Relaxed structures: Ga2SeS

One point defect at a time was put into Ga2SeS: Ga vacancy (site 6 of 6); Ga-on-Se antisite (site 2 of 3); Se vacancy (site 3 of 3). The perfect cell has 36 atoms. Its lattice was held, and the atoms relaxed.

Ga2SeS (Cm), relaxed in r2SCAN+D3(BJ):
{"group": "Cm", "cell": {"a": 19.043, "b": 3.668, "c": 8.209, "beta": 104.85}, "sites": [["Ga", "2a", 0.0174, 0, 0.1552], ["Ga", "2a", 0.1471, 0.5, 0.8486], ["Ga", "2a", 0.1808, 0.5, 0.1555], ["Ga", "2a", 0.3171, 0, 0.8464], ["Ga", "2a", 0.3529, 0, 0.1525], ["Ga", "2a", 0.4854, 0.5, 0.8487], ["S", "2a", 0.0797, 0, 0.7165], ["S", "2a", 0.1414, 0, 0.2876], ["S", "2a", 0.4774, 0, 0.2854], ["Se", "2a", 0.2428, 0.5, 0.6999], ["Se", "2a", 0.311, 0.5, 0.3002], ["Se", "2a", 0.4131, 0, 0.6975]]}

Ga2SeS (Cm), relaxed in rVV10:
{"group": "Cm", "cell": {"a": 19.473, "b": 3.751, "c": 8.193, "beta": 105.21}, "sites": [["Ga", "2a", 0.0148, 0, 0.1541], ["Ga", "2a", 0.1466, 0.5, 0.8442], ["Ga", "2a", 0.1833, 0.5, 0.1572], ["Ga", "2a", 0.319, 0, 0.8414], ["Ga", "2a", 0.3534, 0, 0.1552], ["Ga", "2a", 0.4821, 0.5, 0.8407], ["S", "2a", 0.0219, 0.5, 0.7082], ["S", "2a", 0.358, 0.5, 0.706], ["S", "2a", 0.4212, 0.5, 0.2894], ["Se", "2a", 0.0874, 0.5, 0.3092], ["Se", "2a", 0.1883, 0, 0.6929], ["Se", "2a", 0.2582, 0, 0.3074]]}

A neutral Ga vacancy (site 6 of 6) in Ga2SeS (Cm), 36-atom cell, relaxed in r2SCAN+D3(BJ):
35
Lattice="2.1095 -3.6683 -7.9333 9.5217 1.8342 0.0073 -2.1095 -7.3366 7.9333" pbc="T T T"
Ga 2.128 -3.699 -6.547
S 4.299 -3.658 -5.657
S 10.679 -3.664 -5.632
Se 7.399 -1.737 -5.481
Se 5.234 -5.7 -2.451
Se 8.528 -3.725 -2.477
Se 5.179 -1.963 -2.486
S 2.035 -3.759 -2.333
S 2.097 -7.409 -2.229
Se 8.316 -0.088 -2.048
Ga 6.35 -3.827 -1.395
Ga 3.012 -1.91 -1.352
Ga 3.113 -5.549 -1.249
Ga 9.529 -5.538 -1.193
Ga 3.023 -9.213 -1.072
Ga 6.349 -7.388 -1.055
Ga 9.564 -1.959 -1.123
Ga 6.14 -0.361 -0.941
Ga 6.467 -3.566 1.015
Ga 3.164 -1.729 1.06
Ga 0.001 -7.285 1.245
Ga 3.18 -5.442 1.202
Ga 0.079 -3.563 1.313
Ga 3.18 -9.076 1.364
Ga 6.392 -7.287 1.385
Se 5.615 -1.249 1.367
S 2.26 -3.57 2.217
S 8.47 -3.597 2.219
S 8.537 -7.278 2.333
S 2.073 -7.21 2.285
Se 5.336 -5.268 2.357
Se 6.334 -3.742 5.617
S -0.104 -7.338 5.7
Se 3.149 -5.702 5.907
Ga 7.402 -5.521 6.89

A neutral Ga vacancy (site 6 of 6) in Ga2SeS (Cm), 36-atom cell, relaxed in rVV10:
35
Lattice="2.156 -3.7508 -7.9043 9.7366 1.8754 0.0086 -2.156 -7.5016 7.9043" pbc="T T T"
Ga 2.166 -3.792 -6.49
S 4.385 -3.742 -5.587
S 10.911 -3.75 -5.55
Se 7.568 -1.802 -5.415
Se 5.354 -5.821 -2.497
Se 8.723 -3.806 -2.518
Se 5.296 -2.003 -2.529
S 2.078 -3.84 -2.364
S 2.144 -7.573 -2.268
Se 8.509 -0.085 -2.113
Ga 6.493 -3.909 -1.409
Ga 3.08 -1.95 -1.372
Ga 3.183 -5.673 -1.272
Ga 9.747 -5.663 -1.214
Ga 3.098 -9.422 -1.101
Ga 6.494 -7.558 -1.077
Ga 9.776 -1.991 -1.135
Ga 6.285 -0.353 -0.97
Ga 6.609 -3.633 1.051
Ga 3.247 -1.765 1.087
Ga 3.247 -5.565 1.228
Ga 0.002 -7.455 1.273
Ga 0.076 -3.641 1.349
Ga 3.249 -9.289 1.382
Ga 6.536 -7.463 1.413
Se 5.759 -1.25 1.42
S 2.12 -7.381 2.327
S 2.307 -3.654 2.262
S 8.665 -3.682 2.267
S 8.725 -7.448 2.38
Se 5.453 -5.398 2.412
Se 6.483 -3.823 5.537
S -0.107 -7.506 5.63
Se 3.221 -5.823 5.807
Ga 7.569 -5.648 6.841

A neutral Ga-on-Se antisite (site 2 of 3) in Ga2SeS (Cm), 36-atom cell, relaxed in r2SCAN+D3(BJ):
36
Lattice="2.1095 -3.6683 -7.9333 9.5217 1.8342 0.0073 -2.1095 -7.3366 7.9333" pbc="T T T"
Ga 2.094 -3.703 -6.713
Ga 7.334 -1.843 -5.909
S 4.112 -3.726 -5.62
S 10.681 -3.732 -5.619
Se 5.259 -5.508 -2.374
Se 8.479 -3.644 -2.427
Se 5.255 -1.832 -2.401
Se 8.492 -0.019 -2.43
S 2.111 -7.331 -2.272
S 2.123 -3.672 -2.244
Ga 6.375 -7.322 -1.185
Ga 3.122 -5.518 -1.2
Ga 9.559 -5.486 -1.231
Ga 6.348 -3.661 -1.218
Ga 3.116 -1.823 -1.208
Ga 9.563 -1.836 -1.206
Ga 6.377 -0.032 -1.188
Ga 3.023 -9.165 -1.104
Ga 0.008 -7.276 1.196
Ga 3.148 -5.527 1.235
Ga 0.048 -3.693 1.221
Ga 6.388 -3.647 1.214
Ga 3.121 -1.815 1.232
Ga 6.551 -7.286 1.261
Ga 6.541 -0.07 1.261
Ga 2.96 -9.154 1.366
S 2.009 -7.252 2.326
S 8.6 -7.299 2.277
S 2.133 -3.683 2.261
S 8.467 -3.646 2.263
Se 5.315 -5.51 2.406
Se 5.278 -1.825 2.417
Se 6.39 -3.673 5.532
S -0.01 -7.338 5.681
Se 3.105 -5.508 5.676
Ga 7.438 -5.519 6.722

A neutral Ga-on-Se antisite (site 2 of 3) in Ga2SeS (Cm), 36-atom cell, relaxed in rVV10:
36
Lattice="2.156 -3.7508 -7.9043 9.7366 1.8754 0.0086 -2.156 -7.5016 7.9043" pbc="T T T"
Ga 2.147 -3.786 -6.672
S 4.2 -3.815 -5.56
S 10.924 -3.815 -5.562
Ga 7.504 -1.888 -5.611
Se 8.672 -3.718 -2.494
Se 8.681 -0.025 -2.479
Se 5.376 -5.635 -2.425
Se 5.379 -1.869 -2.445
S 2.165 -7.505 -2.299
S 2.166 -3.753 -2.3
Ga 9.777 -5.611 -1.266
Ga 6.496 -3.747 -1.252
Ga 6.511 -7.506 -1.212
Ga 3.188 -5.636 -1.234
Ga 3.179 -1.867 -1.243
Ga 9.783 -1.879 -1.235
Ga 6.512 -0.009 -1.204
Ga 3.134 -9.371 -1.1
Ga 0 -7.439 1.206
Ga 3.208 -5.642 1.247
Ga 0.045 -3.778 1.237
Ga 6.538 -3.732 1.223
Ga 3.184 -1.863 1.244
Ga 6.673 -7.504 1.293
Ga 6.669 -0.018 1.306
Ga 3.08 -9.355 1.442
S 8.79 -7.464 2.299
S 2.169 -3.765 2.298
S 8.657 -3.73 2.298
S 2.041 -7.407 2.352
Se 5.43 -5.635 2.435
Se 5.395 -1.873 2.447
Se 6.535 -3.755 5.448
S -0.001 -7.492 5.62
Se 3.177 -5.632 5.557
Ga 7.615 -5.638 6.66

A neutral Se vacancy (site 3 of 3) in Ga2SeS (Cm), 36-atom cell, relaxed in r2SCAN+D3(BJ):
35
Lattice="2.1095 -3.6683 -7.9333 9.5217 1.8342 0.0073 -2.1095 -7.3366 7.9333" pbc="T T T"
Ga 2.114 -3.678 -6.739
S 4.193 -3.675 -5.682
S 10.58 -3.669 -5.699
Se 7.385 -1.841 -5.546
Se 8.491 -0.117 -2.366
Se 8.526 -7.228 -2.345
Se 5.372 -5.421 -2.343
Se 5.321 -1.925 -2.341
S 2.037 -7.252 -2.212
S 1.999 -3.735 -2.221
Ga 6.32 0.008 -1.251
Ga 3.072 -9.145 -1.23
Ga 6.362 -7.334 -1.222
Ga 3.171 -5.465 -1.209
Ga 9.427 -5.208 -1.174
Ga 6.696 -3.657 -1.184
Ga 9.38 -2.139 -1.18
Ga 3.1 -1.9 -1.22
Ga 3.111 -9.171 1.211
Ga 6.39 -7.349 1.207
Ga 3.149 -5.49 1.226
Ga 3.114 -1.848 1.216
Ga 6.378 0.016 1.175
Ga -0.02 -7.27 1.273
Ga -0.029 -3.724 1.266
Ga 6.484 -3.667 1.273
S 8.498 -7.338 2.229
S 2.096 -7.328 2.254
S 2.082 -3.67 2.268
Se 5.315 -5.499 2.392
S 8.506 -3.665 2.444
Se 5.294 -1.826 2.361
Se 3.115 -5.473 5.519
S 0.02 -7.363 5.662
Ga 7.459 -5.526 6.702

A neutral Se vacancy (site 3 of 3) in Ga2SeS (Cm), 36-atom cell, relaxed in rVV10:
35
Lattice="2.156 -3.7508 -7.9043 9.7366 1.8754 0.0086 -2.156 -7.5016 7.9043" pbc="T T T"
Ga 2.158 -3.761 -6.68
S 4.283 -3.757 -5.611
S 10.815 -3.748 -5.619
Se 7.554 -1.885 -5.472
Se 8.72 -7.395 -2.398
Se 5.483 -5.546 -2.399
Se 5.432 -1.963 -2.399
Se 8.691 -0.115 -2.422
S 2.089 -7.421 -2.259
S 2.051 -3.813 -2.264
Ga 3.144 -9.351 -1.253
Ga 6.507 -7.496 -1.253
Ga 6.471 0.004 -1.284
Ga 3.235 -5.59 -1.242
Ga 9.651 -5.336 -1.194
Ga 6.829 -3.736 -1.207
Ga 9.596 -2.187 -1.205
Ga 3.169 -1.94 -1.242
Ga 3.18 -9.378 1.234
Ga 6.536 -7.514 1.223
Ga 3.217 -5.613 1.242
Ga 3.183 -1.887 1.242
Ga 6.528 0.016 1.191
Ga -0.015 -7.442 1.306
Ga -0.024 -3.796 1.294
Ga 6.625 -3.747 1.306
S 2.145 -7.493 2.298
S 8.688 -7.504 2.276
S 2.132 -3.752 2.312
Se 5.432 -5.626 2.441
Se 5.415 -1.86 2.415
S 8.701 -3.748 2.481
Se 3.187 -5.599 5.442
S 0.015 -7.527 5.599
Ga 7.625 -5.651 6.656
